Ta3Zr3Sb2 (Pmm2)

Ta3Zr3Sb2 was derived from Ta3Nb3Sb2 (Pmm2; itself made from Nb3Sb by substitution) by replacing Nb by Zr.

How was it computed?
The geometry is from PBE (420 eV cutoff) under symmetry constraints. Single-point runs followed with r2SCAN. Values from the machine-learned potential PET-OMat-S follow a separate relaxation.

Computing times, on virtual CPUs of a shared Intel Xeon (Granite Rapids) server
Method | k-points | One run
PBE | 7×7×7 | 2.9 min on 1 CPU
r2SCAN | 7×7×7 | 2.6 min on 1 CPU
PET-OMat-S | n/a | under 1 s on 1 CPU
One run is the wall time to compute the 8-atom cell from scratch, at fixed geometry with those k-points, plus any analysis of its bands, orbitals and charges, which differs between methods.

The density of states is a broadened average over interpolated bands, and can be 20% or more from the value at the Fermi level itself.

Where are the atoms?
Orthorhombic, Pmm2 (No. 25), with a = 5.386 Å, b = 5.484 Å, c = 5.477 Å
Zr 2e (0.252, 0, 0.495), 1b (0, 1/2, 0.753)
Sb 1a (0, 0, 0.998), 1d (1/2, 1/2, 0.503)
Ta 1b (0, 1/2, 0.241), 2h (1/2, 0.256, 0.007)

What does the calculation predict?
Property | PBE | PET-OMat-S | r2SCAN
Formation energy (eV/atom) | −0.193 | −0.198 | n/a
Volume per atom (Å³) | 20.22 | 20.41 | n/a
Bulk modulus (GPa) | n/a | 126 | n/a
Density of states at E_F (states/eV per atom) | 1.18 | n/a | 1.06

It has no band gap in PBE, and the states at the Fermi level are mainly Ta d and Zr d.

What is known of its stability?
At 0 K, PET-OMat-S finds no imaginary vibration in a supercell of 64 atoms.